Computed properties of CaGa3 (I4/mmm)

CaGa3 was modelled from CaIn3 (I4/mmm) by replacing In by Ga.

We optimised the atoms and lattice with plane-wave PBEsol in our DFT code, keeping the symmetry. For comparison we relaxed it with the machine-learned potential PET-MAD-S 1.6.

Computing times, on virtual CPUs of a shared AMD EPYC server
Method | k-points | One run
PBEsol (our DFT code) | 10×10×10 | 20 s on 1 CPU
r2SCAN (our DFT code) | 10×10×10 | 29 s on 1 CPU
OFR2 (VASP) | 10×10×10 | not given
HSE06 (our DFT code) | 8×8×8 | 36 s on 4 CPUs
PET-MAD-S 1.6 | n/a | under 1 s on 1 CPU
One run is the wall time to compute the 4-atom cell from scratch, at fixed geometry with those k-points, plus any analysis of its bands, orbitals and charges, which differs between methods.

A machine-learned potential finds that this structure, once disturbed, distorts and gains at least 48 meV per atom. The plasma energy is the unscreened one, from the bands' slopes on the Fermi surface, which was sampled on a fine grid of its own, and not on the k-mesh. It is not the plasmon's energy, which is shifted by transitions between bands. Among metals that have been measured, Drude fits to optical data mostly come within 10% of such values for simple and noble metals. They are up to about 40% lower for transition metals and their compounds, and lower still for strongly correlated ones. The mean over directions is a root mean square. The product ρλ of resistivity and mean free path follows from the Fermi surface alone, which was sampled on a fine grid of its own, and not on the k-mesh. It assumes one mean free path λ for all electrons, and gives neither ρ nor λ by itself. The smaller it is, the less resistivity a thin film's or wire's surfaces add. As a guide to real films it is rough: among metals that have been measured, fits to resistivity against thickness match it for some, and are larger for most, at times tenfold. The mean over directions is a harmonic one.

The crystal is tetragonal (I4/mmm). Its primitive cell in POSCAR format:
CaGa3
1.0
-2.1337 2.1337 4.3481
2.1337 -2.1337 4.3481
2.1337 2.1337 -4.3481
Ca Ga
1 3
Direct
0 0 0
0.5 0.5 0
0.75 0.25 0.5
0.25 0.75 0.5

Property | PBEsol | PET-MAD-S 1.6
Formation energy (eV/atom) | −0.277 | −0.228
Volume per atom (Å³) | 19.80 | 20.24
Drude plasma energy (mean over directions), in eV | 7.28 | n/a
Resistivity times mean free path, ρλ (mean over directions), in 10⁻¹⁶ Ω m² | 9.4 | n/a

It has no band gap in PBEsol. It has none in HSE06 either.

At 0 K, PBEsol finds it unstable, with imaginary vibration at the zone centre (down to 41i cm⁻¹).